Relaxed structures: In3GaAlN5

In In3GaAlN5, every In atom was replaced by Sc or Y. Each began in the structure of In3GaAlN5, and the atoms and the lattice relaxed within its symmetry.

In3GaAlN5 (Cm), unstable to distortion according to a learned potential, relaxed in PBEsol (VASP):
{"group": "Cm", "cell": {"a": 10.477, "b": 3.012, "c": 7.939, "beta": 110.44}, "sites": [["Al", "2a", 0.016, 0, 0.0219], ["Ga", "2a", 0.4231, 0, 0.6412], ["In", "2a", 0.1166, 0.5, 0.4211], ["In", "2a", 0.2152, 0, 0.8261], ["In", "2a", 0.3195, 0.5, 0.2275], ["N", "2a", 0.0694, 0.5, 0.8802], ["N", "2a", 0.1673, 0, 0.2451], ["N", "2a", 0.2929, 0.5, 0.67], ["N", "2a", 0.399, 0, 0.0709], ["N", "2a", 0.481, 0.5, 0.4959]]}

Sc3GaAlN5 (Cm), held on the lattice of In3GaAlN5, relaxed in PBEsol (VASP):
{"group": "Cm", "cell": {"a": 10.477, "b": 3.012, "c": 7.939, "beta": 110.42}, "sites": [["Al", "2a", 0.0186, 0, 0.0261], ["Ga", "2a", 0.4221, 0, 0.6367], ["N", "2a", 0.0819, 0.5, 0.8898], ["N", "2a", 0.1738, 0, 0.259], ["N", "2a", 0.2875, 0.5, 0.6716], ["N", "2a", 0.396, 0, 0.0771], ["N", "2a", 0.4834, 0.5, 0.4905], ["Sc", "2a", 0.1091, 0.5, 0.4148], ["Sc", "2a", 0.2155, 0, 0.8185], ["Sc", "2a", 0.312, 0.5, 0.2159]]}
